Crystal record: TiSnPt2S7Te (Cm)

This crystal was built from Sn2Pt2S7Te (Cm; itself made from SnS2 by substitution) by replacing 50% of the Sn by Ti in an ordered pattern.

We optimised the atoms and lattice with plane-wave r2SCAN in our DFT code, keeping the symmetry. We then ran the hybrid HSE06 (VASP) on the result. For comparison we relaxed it with PBEsol (our DFT code).

Computing times, on virtual CPUs of a shared AMD EPYC server
Method | k-points | One run
r2SCAN (our DFT code) | 4×4×4 | 1.7 min on 1 CPU
PBEsol (our DFT code) | 4×4×4 | 53 s on 1 CPU
r2SCAN+D3(BJ) (our DFT code) | 4×4×4 | 64 s on 1 CPU
OFR2 (VASP) | 4×4×4 | not given
r2SCANh (VASP) | 3×3×2 | not given
HSE06 (VASP) | 3×3×2 | not given
One run is the wall time to compute the 12-atom cell from scratch, at fixed geometry with those k-points, plus any analysis of its bands, orbitals and charges, which differs between methods.

Spin-orbit coupling is left out of the properties listed below, though the crystal holds Pt and Te. The formation energy's elemental references include the S8 molecule.

The crystal is monoclinic (Cm). Its primitive cell in extended XYZ format, in Å:
12
Lattice="3.2368 -3.6655 4.8832 3.2368 3.6655 4.8832 -7.1949 0 0.2573" pbc="T T T"
S -0.3 -1.737 6.108
S -0.3 1.737 6.108
S 1.194 0 3.831
S 4.64 0 8.669
S 3.1 1.773 6.191
S 3.1 -1.773 6.191
S 1.309 0 8.72
Ti 1.537 0 6.391
Sn -2.176 0 6.431
Te -2.157 0 3.57
Pt -0.303 1.872 3.72
Pt -0.303 -1.872 3.72

At 0 K, r2SCAN finds no imaginary vibration at the zone centre. Its r2SCAN energy of mixing from Sn2Pt2S7Te and Ti2Pt2S7Te in the Cm structure is +16 meV/atom.

Property | Method and value
Band gap (eV) | r2SCAN gives 0.52, HSE06 gives 0.90, PBEsol gives 0.23
Formation energy (eV/atom) | r2SCAN gives −0.675, PBEsol gives −0.608
Volume per atom (Å³) | r2SCAN gives 21.97, PBEsol gives 21.20
Bulk modulus (GPa) | PBEsol gives 49
Harmonic-mean electron mass (m_e) | r2SCAN gives 0.378
Harmonic-mean hole mass (m_e) | r2SCAN gives 0.65

In r2SCAN the gap is indirect; the conduction edge is mainly Pt d and S p.